Relaxed structures: Pb3Cd3S4Se2

One point defect at a time was put into Pb3Cd3S4Se2: S-on-Se antisite (next to 3 Cd and 1 Pb); Cd vacancy (next to 4 S); Pb vacancy (site 1 of 3). The perfect cell has 36 atoms. Its lattice was held, and the atoms relaxed.

Pb3Cd3S4Se2 (Cm), relaxed in LDA (CP2K):
{"group": "Cm", "cell": {"a": 14.891, "b": 4.378, "c": 10.38, "beta": 93.27}, "sites": [["Cd", "2a", 0.062, 0, 0.6152], ["Cd", "2a", 0.2154, 0.5, 0.9284], ["Cd", "2a", 0.4588, 0, 0.8977], ["Pb", "2a", 0.0807, 0, 0.2353], ["Pb", "2a", 0.2743, 0.5, 0.5846], ["Pb", "2a", 0.36, 0, 0.2967], ["S", "2a", 0.0888, 0.5, 0.7457], ["S", "2a", 0.1953, 0, 0.4645], ["S", "2a", 0.4268, 0.5, 0.4462], ["S", "2a", 0.496, 0, 0.1344], ["Se", "2a", 0.2199, 0, 0.0665], ["Se", "2a", 0.3758, 0.5, 0.831]]}

A neutral S-on-Se antisite (next to 3 Cd and 1 Pb) in Pb3Cd3S4Se2 (Cm), 36-atom cell, relaxed in r2SCAN (our DFT code):
36
Lattice="7.6025 -6.699 0.7178 -7.6025 -6.699 -0.7178 1.7027 0 -10.4437" pbc="T T T"
Cd -1.746 -6.699 -10.005
Cd 5.926 -8.926 -9.269
S -4.23 -6.699 -9.292
Cd 2.137 -6.699 -9.298
Cd 5.926 -4.472 -9.269
Cd 2.216 -11.251 -9.243
Cd 2.216 -2.147 -9.243
Se 3.325 -8.944 -8.57
Se 3.325 -4.454 -8.57
S -0.036 -11.176 -7.918
S -0.08 -6.699 -7.937
S -0.036 -2.222 -7.918
Pb -3.227 -6.699 -6.556
Cd 0.079 -8.929 -6.532
Cd 0.079 -4.469 -6.532
Pb 4.388 -8.954 -5.793
Cd 7.648 -6.699 -5.794
Pb 4.388 -4.444 -5.793
S -5.762 -6.699 -5.307
S -2.149 -8.89 -5.177
S -2.149 -4.508 -5.177
S 1.846 -8.94 -4.57
S 1.846 -4.458 -4.57
S 5.408 -6.699 -4.477
Pb 2.605 -11.178 -2.887
Pb 2.6 -6.699 -2.9
Pb 2.605 -2.22 -2.887
Pb -0.839 -8.958 -2.539
Pb -0.839 -4.44 -2.539
Pb 6.765 -6.699 -1.831
S 0.284 -6.699 -1.39
S 0.328 -11.199 -1.335
S 0.328 -2.199 -1.335
Se -3.219 -8.935 -0.966
Se -3.219 -4.463 -0.966
Se 4.389 -6.699 -0.254

A neutral S-on-Se antisite (next to 3 Cd and 1 Pb) in Pb3Cd3S4Se2 (Cm), 36-atom cell, relaxed in PBEsol (our DFT code):
36
Lattice="7.4735 -6.6707 0.7311 -7.4735 -6.6707 -0.7311 1.6444 0 -10.3243" pbc="T T T"
Cd -1.745 -6.671 -9.908
Cd 5.785 -8.888 -9.152
S -4.206 -6.671 -9.18
Cd 2.072 -6.671 -9.201
Cd 5.785 -4.453 -9.152
Cd 2.149 -11.209 -9.147
Cd 2.149 -2.133 -9.147
Se 3.204 -8.91 -8.436
Se 3.204 -4.431 -8.436
S -0.077 -11.133 -7.825
S -0.12 -6.671 -7.843
S -0.077 -2.209 -7.825
Cd 0.087 -8.893 -6.468
Pb -3.155 -6.671 -6.507
Cd 0.087 -4.448 -6.468
Pb 4.339 -8.91 -5.725
Cd 7.514 -6.671 -5.71
Pb 4.339 -4.431 -5.725
S -5.677 -6.671 -5.261
S -2.13 -8.86 -5.112
S -2.13 -4.482 -5.112
S 1.806 -8.904 -4.509
S 1.806 -4.438 -4.509
S 5.303 -6.671 -4.373
Pb 2.584 -11.131 -2.866
Pb 2.577 -6.671 -2.871
Pb 2.584 -2.211 -2.866
Pb -0.811 -8.919 -2.529
Pb -0.811 -4.423 -2.529
Pb 6.665 -6.671 -1.798
S 0.258 -6.671 -1.373
S 0.304 -11.142 -1.321
S 0.304 -2.2 -1.321
Se -3.199 -8.901 -0.968
Se -3.199 -4.441 -0.968
Se 4.275 -6.671 -0.239

A neutral S-on-Se antisite (next to 3 Cd and 1 Pb) in Pb3Cd3S4Se2 (Cm), 36-atom cell, relaxed in LDA (CP2K):
36
Lattice="7.4091 -6.5677 0.7371 -7.4091 -6.5677 -0.7371 1.615 0 -10.2533" pbc="T T T"
Cd -1.725 -6.568 -9.846
Cd 2.056 -6.568 -9.17
Cd 2.136 -11.029 -9.093
Cd 5.732 -8.749 -9.085
S -4.162 -6.568 -9.091
Cd 5.732 -4.387 -9.085
Cd 2.136 -2.107 -9.093
Se 3.184 -8.764 -8.351
Se 3.184 -4.372 -8.351
S -0.077 -10.957 -7.78
S -0.115 -6.568 -7.799
S -0.077 -2.178 -7.78
Cd 0.07 -8.754 -6.409
Pb -3.148 -6.568 -6.444
Cd 0.07 -4.381 -6.409
Pb 4.277 -8.777 -5.663
Cd 7.438 -6.568 -5.654
Pb 4.277 -4.358 -5.663
S -5.621 -6.568 -5.229
S -2.138 -8.719 -5.051
S -2.138 -4.416 -5.051
S 1.798 -8.769 -4.466
S 1.798 -4.366 -4.466
S 5.223 -6.568 -4.331
Pb 2.543 -10.964 -2.833
Pb 2.532 -6.568 -2.846
Pb 2.543 -2.172 -2.833
Pb -0.825 -8.793 -2.52
Pb -0.825 -4.342 -2.52
Pb 6.584 -6.568 -1.789
S 0.233 -6.568 -1.404
S 0.292 -10.984 -1.33
S 0.292 -2.152 -1.33
Se -3.165 -8.765 -1.002
Se -3.165 -4.371 -1.002
Se 4.244 -6.568 -0.271

A neutral Cd vacancy (next to 4 S) in Pb3Cd3S4Se2 (Cm), 36-atom cell, relaxed in r2SCAN (our DFT code):
35
Lattice="7.6025 -6.699 0.7178 -7.6025 -6.699 -0.7178 1.7027 0 -10.4437" pbc="T T T"
Cd -1.676 -6.699 -10.079
Cd 5.884 -9.162 -9.281
Cd 2.213 -6.699 -9.347
Cd 5.884 -4.236 -9.281
Se -4.223 -6.699 -9.238
Cd 2.005 -11.233 -9.136
Cd 2.005 -2.165 -9.136
Se 3.327 -8.995 -8.515
Se 3.327 -4.403 -8.515
S -0.222 -11.018 -7.973
S -0.062 -6.699 -8.05
S -0.222 -2.38 -7.973
Cd 0.117 -8.883 -6.659
Cd 0.117 -4.515 -6.659
Pb -3.223 -6.699 -6.462
Pb 4.615 -8.629 -5.775
Pb 4.615 -4.769 -5.775
S -2.243 -9.15 -5.31
S -2.243 -4.248 -5.31
S -5.45 -6.699 -4.908
S 1.881 -8.786 -4.763
S 1.881 -4.612 -4.763
S 5.707 -6.699 -3.787
Pb 2.547 -6.699 -3.025
Pb 2.702 -11.08 -2.944
Pb 2.702 -2.318 -2.944
Pb -0.785 -9.04 -2.681
Pb -0.785 -4.358 -2.681
S 0.193 -6.699 -1.459
Pb 6.477 -6.699 -1.409
S 0.242 -11.377 -1.323
S 0.242 -2.021 -1.323
Se -3.177 -8.864 -1.16
Se -3.177 -4.534 -1.16
Se 4.226 -6.699 -0.022

A neutral Cd vacancy (next to 4 S) in Pb3Cd3S4Se2 (Cm), 36-atom cell, relaxed in PBEsol (our DFT code):
35
Lattice="7.4735 -6.6707 0.7311 -7.4735 -6.6707 -0.7311 1.6444 0 -10.3243" pbc="T T T"
Cd -1.642 -6.671 -9.951
Cd 5.841 -9.014 -9.208
Se -4.179 -6.671 -9.17
Cd 2.141 -6.671 -9.242
Cd 5.841 -4.327 -9.208
Cd 1.966 -11.15 -9.019
Cd 1.966 -2.192 -9.019
Se 3.283 -8.925 -8.443
Se 3.283 -4.417 -8.443
S -0.237 -10.976 -7.851
S -0.084 -6.671 -7.944
S -0.237 -2.366 -7.851
Cd 0.07 -8.825 -6.585
Cd 0.07 -4.517 -6.585
Pb -3.484 -6.671 -6.322
Pb 4.496 -8.661 -5.731
Pb 4.496 -4.68 -5.731
S -2.264 -8.991 -5.299
S -2.264 -4.35 -5.299
S 1.807 -8.777 -4.688
S 1.807 -4.564 -4.688
S -5.62 -6.671 -4.583
S 5.499 -6.671 -3.902
Pb 2.575 -6.671 -2.998
Pb 2.645 -10.965 -2.784
Pb 2.645 -2.377 -2.784
Pb -0.767 -8.942 -2.687
Pb -0.767 -4.399 -2.687
Pb 6.656 -6.671 -1.599
S 0.191 -6.671 -1.432
S 0.243 -11.178 -1.272
S 0.243 -2.163 -1.272
Se -3.125 -8.838 -1.099
Se -3.125 -4.503 -1.099
Se 4.315 -6.671 -0.178

A neutral Cd vacancy (next to 4 S) in Pb3Cd3S4Se2 (Cm), 36-atom cell, relaxed in LDA (CP2K):
35
Lattice="7.4091 -6.5677 0.7371 -7.4091 -6.5677 -0.7371 1.615 0 -10.2533" pbc="T T T"
Cd -1.621 -6.568 -9.937
Cd 2.166 -6.568 -9.21
Cd 5.711 -8.979 -9.063
Se -4.115 -6.568 -9.068
Cd 5.711 -4.156 -9.063
Cd 1.932 -11.027 -8.999
Cd 1.932 -2.108 -8.999
Se 3.188 -8.822 -8.295
Se 3.188 -4.313 -8.295
S -0.072 -6.568 -7.908
S -0.245 -10.877 -7.782
S -0.245 -2.258 -7.782
Cd 0.109 -8.727 -6.549
Cd 0.109 -4.409 -6.549
Pb -3.143 -6.568 -6.365
Pb 4.437 -8.432 -5.627
Pb 4.437 -4.703 -5.627
S -2.216 -8.981 -5.215
S -2.216 -4.155 -5.215
S -5.381 -6.568 -4.928
S 1.813 -8.626 -4.621
S 1.813 -4.51 -4.621
S 5.555 -6.568 -3.729
Pb 2.623 -10.883 -2.917
Pb 2.488 -6.568 -2.911
Pb 2.623 -2.252 -2.917
Pb -0.78 -8.884 -2.658
Pb -0.78 -4.251 -2.658
S 0.142 -6.568 -1.463
Pb 6.272 -6.568 -1.368
S 0.237 -11.159 -1.327
S 0.237 -1.977 -1.327
Se -3.125 -8.711 -1.178
Se -3.125 -4.425 -1.178
Se 4.05 -6.568 -0.013

A neutral Pb vacancy (site 1 of 3) in Pb3Cd3S4Se2 (Cm), 36-atom cell, relaxed in r2SCAN (our DFT code):
35
Lattice="7.6025 -6.699 0.7178 -7.6025 -6.699 -0.7178 1.7027 0 -10.4437" pbc="T T T"
Cd -1.637 -6.699 -9.917
Cd 2.179 -11.174 -9.433
Cd 6.042 -8.817 -9.374
Cd 6.042 -4.581 -9.374
Cd 2.179 -2.225 -9.433
Se -4.251 -6.699 -9.268
Cd 2.194 -6.699 -9.061
Se 3.448 -8.971 -8.535
Se 3.448 -4.427 -8.535
S 0.006 -11.136 -7.972
S 0.006 -2.262 -7.972
S -0.039 -6.699 -7.807
Cd 0.079 -8.996 -6.476
Cd 0.079 -4.402 -6.476
Pb -3.25 -6.699 -6.438
Cd 7.652 -6.699 -5.924
Pb 4.245 -9.092 -5.786
Pb 4.245 -4.306 -5.786
S -5.825 -6.699 -5.408
S -2.091 -8.967 -5.052
S 5.17 -6.699 -5.062
S -2.091 -4.431 -5.052
S 1.837 -9.009 -4.514
S 1.837 -4.389 -4.514
Pb 2.38 -11.269 -2.851
Pb 2.38 -2.129 -2.851
Pb 2.837 -6.699 -2.667
Pb -0.851 -8.836 -2.432
Pb -0.851 -4.562 -2.432
S 0.079 -11.152 -1.484
S 0.079 -2.246 -1.484
S 0.508 -6.699 -1.165
Se -3.21 -8.916 -0.922
Se -3.21 -4.482 -0.922
Se 4.681 -6.699 -0.411

A neutral Pb vacancy (site 1 of 3) in Pb3Cd3S4Se2 (Cm), 36-atom cell, relaxed in PBEsol (our DFT code):
35
Lattice="7.4735 -6.6707 0.7311 -7.4735 -6.6707 -0.7311 1.6444 0 -10.3243" pbc="T T T"
Cd -1.692 -6.671 -9.807
Cd 2.086 -11.116 -9.344
Cd 5.882 -8.77 -9.262
Cd 5.882 -4.571 -9.262
Cd 2.086 -2.225 -9.344
Se -4.284 -6.671 -9.149
Cd 2.093 -6.671 -9.03
Se 3.311 -8.925 -8.473
Se 3.311 -4.416 -8.473
S -0.06 -11.08 -7.853
S -0.06 -2.261 -7.853
S -0.09 -6.671 -7.731
Cd 0.08 -8.934 -6.391
Pb -3.148 -6.671 -6.369
Cd 0.08 -4.407 -6.391
Cd 7.551 -6.671 -5.817
Pb 4.241 -9.052 -5.733
Pb 4.241 -4.29 -5.733
S -5.698 -6.671 -5.325
S -2.057 -8.857 -4.936
S 5.131 -6.671 -4.859
S -2.057 -4.485 -4.936
S 1.804 -8.937 -4.432
S 1.804 -4.404 -4.432
Pb 2.358 -11.21 -2.805
Pb 2.848 -6.671 -2.778
Pb 2.358 -2.132 -2.805
Pb -0.815 -8.826 -2.401
Pb -0.815 -4.515 -2.401
S 0.001 -11.187 -1.485
S 0.001 -2.154 -1.485
S 0.499 -6.671 -1.228
Se -3.19 -8.874 -0.922
Se -3.19 -4.467 -0.922
Se 4.674 -6.671 -0.401

A neutral Pb vacancy (site 1 of 3) in Pb3Cd3S4Se2 (Cm), 36-atom cell, relaxed in LDA (CP2K):
35
Lattice="7.4091 -6.5677 0.7371 -7.4091 -6.5677 -0.7371 1.615 0 -10.2533" pbc="T T T"
Cd -1.676 -6.568 -9.735
Cd 2.088 -10.95 -9.309
Cd 2.088 -2.186 -9.309
Cd 5.82 -8.62 -9.21
Cd 5.82 -4.515 -9.21
Se -4.237 -6.568 -9.055
Cd 2.08 -6.568 -8.938
Se 3.296 -8.794 -8.366
Se 3.296 -4.341 -8.366
S -0.05 -10.913 -7.833
S -0.05 -2.223 -7.833
S -0.104 -6.568 -7.663
Cd 0.058 -8.815 -6.34
Pb -3.137 -6.568 -6.299
Cd 0.058 -4.32 -6.34
Cd 7.466 -6.568 -5.777
Pb 4.151 -8.93 -5.671
Pb 4.151 -4.205 -5.671
S -5.655 -6.568 -5.293
S -2.065 -8.758 -4.882
S 5.018 -6.568 -4.895
S -2.065 -4.378 -4.882
S 1.79 -8.813 -4.397
S 1.79 -4.323 -4.397
Pb 2.329 -11.042 -2.785
Pb 2.329 -2.094 -2.785
Pb 2.799 -6.568 -2.689
Pb -0.828 -8.688 -2.378
Pb -0.828 -4.447 -2.378
S 0.002 -11.033 -1.512
S 0.002 -2.102 -1.512
S 0.489 -6.568 -1.199
Se -3.16 -8.739 -0.946
Se -3.16 -4.397 -0.946
Se 4.677 -6.568 -0.452
